Relaxed structures: Fe5Ni

Films of Fe5Ni with (100) faces were cut to different thicknesses. Each has the bulk's composition, and bare surfaces. Indices refer to the conventional cell of the ordered crystal (Cmmm). On the cubic axes of the simpler crystal in which Fe and Ni aren't told apart, (100) is of the type {110}. The in-plane lattice was held at the bulk's, and all atoms relaxed.

Fe5Ni (Cmmm), spin-polarized, relaxed in PBE (Quantum ESPRESSO):
{"group": "Cmmm", "cell": {"a": 4.032, "b": 8.621, "c": 4.034}, "sites": [["Fe", "2d", 0, 0, 0.5], ["Fe", "4i", 0, 0.1668, 0], ["Fe", "4j", 0, 0.3325, 0.5], ["Ni", "2b", 0, 0.5, 0]]}

The (100) surface of Fe5Ni (Cmmm), 4.0 Å film, spin-polarized, relaxed in PBE (Quantum ESPRESSO):
12
Lattice="8.6213 0 0 0 4.0343 0 0 0 15.0145" pbc="T T F"
Fe 2.847 0 6.523
Fe 5.774 0 6.523
Fe 4.311 2.017 6.487
Ni 0 0 6.61
Fe 1.406 2.017 6.555
Fe 7.216 2.017 6.555
Ni 4.311 0 8.405
Fe 1.463 0 8.492
Fe 7.158 0 8.492
Fe 0 2.017 8.527
Fe 2.905 2.017 8.459
Fe 5.716 2.017 8.459

The (100) surface of Fe5Ni (Cmmm), 6.0 Å film, spin-polarized, relaxed in PBE (Quantum ESPRESSO):
18
Lattice="8.6213 0 0 0 4.0343 0 0 0 17.029" pbc="T T F"
Fe 2.879 0 6.499
Fe 5.742 0 6.499
Fe 1.422 2.017 6.507
Fe 4.311 2.017 6.53
Fe 7.2 2.017 6.507
Ni 0 0 6.612
Fe 1.471 0 8.515
Ni 4.311 0 8.515
Fe 7.15 0 8.515
Fe 0 2.017 8.515
Fe 2.861 2.017 8.515
Fe 5.76 2.017 8.515
Ni 0 0 10.417
Fe 2.879 0 10.53
Fe 5.742 0 10.53
Fe 1.422 2.017 10.522
Fe 4.311 2.017 10.499
Fe 7.2 2.017 10.522

The (100) surface of Fe5Ni (Cmmm), 8.1 Å film, spin-polarized, relaxed in PBE (Quantum ESPRESSO):
24
Lattice="8.6213 0 0 0 4.0343 0 0 0 19.0435" pbc="T T F"
Fe 2.872 0 6.518
Fe 5.75 0 6.518
Fe 1.413 2.017 6.508
Fe 4.311 2.017 6.525
Fe 7.208 2.017 6.508
Ni 0 0 6.594
Fe 1.453 0 8.497
Ni 4.311 0 8.52
Fe 7.168 0 8.497
Fe 0 2.017 8.523
Fe 2.863 2.017 8.498
Fe 5.759 2.017 8.498
Ni 0 0 10.524
Fe 2.857 0 10.547
Fe 5.764 0 10.547
Fe 1.448 2.017 10.545
Fe 4.311 2.017 10.521
Fe 7.174 2.017 10.545
Ni 4.311 0 12.449
Fe 1.439 0 12.526
Fe 7.182 0 12.526
Fe 0 2.017 12.519
Fe 2.898 2.017 12.535
Fe 5.724 2.017 12.535
